Relaxed structures: ScInO3

Biaxial strain was applied to ScInO3 in the (0001) plane. Positive strain is tensile. The atoms and the rest of the lattice relaxed, so that the only stress is the imposed one.

ScInO3 (R3c), -1.5% biaxial strain in the (0001) plane, relaxed in PBE:
{"group": "R3c", "cell": {"a": 5.377, "c": 14.833}, "sites": [["In", "6a", 0, 0, 0.3577], ["O", "18b", 0.0178, 0.3086, 0.7486], ["Sc", "6a", 0, 0, 0.1466]]}

ScInO3 (R3c), -3% biaxial strain in the (0001) plane, relaxed in PBE:
{"group": "R3c", "cell": {"a": 5.295, "c": 15.057}, "sites": [["In", "6a", 0, 0, 0.3564], ["O", "18b", 0.0182, 0.3096, 0.7487], ["Sc", "6a", 0, 0, 0.1475]]}

ScInO3 (R3c), -4.5% biaxial strain in the (0001) plane, relaxed in PBE:
{"group": "R3c", "cell": {"a": 5.213, "c": 15.287}, "sites": [["In", "6a", 0, 0, 0.145], ["O", "18b", 0.0411, 0.3559, 0.9178], ["Sc", "6a", 0, 0, 0.3516]]}

ScInO3 (R3c), -4.5% biaxial strain in the (0001) plane, other dimensions held, relaxed in PBE:
{"group": "R3c", "cell": {"a": 5.213, "c": 14.618}, "sites": [["In", "6a", 0, 0, 0.1423], ["O", "18b", 0.0435, 0.3578, 0.9183], ["Sc", "6a", 0, 0, 0.3528]]}
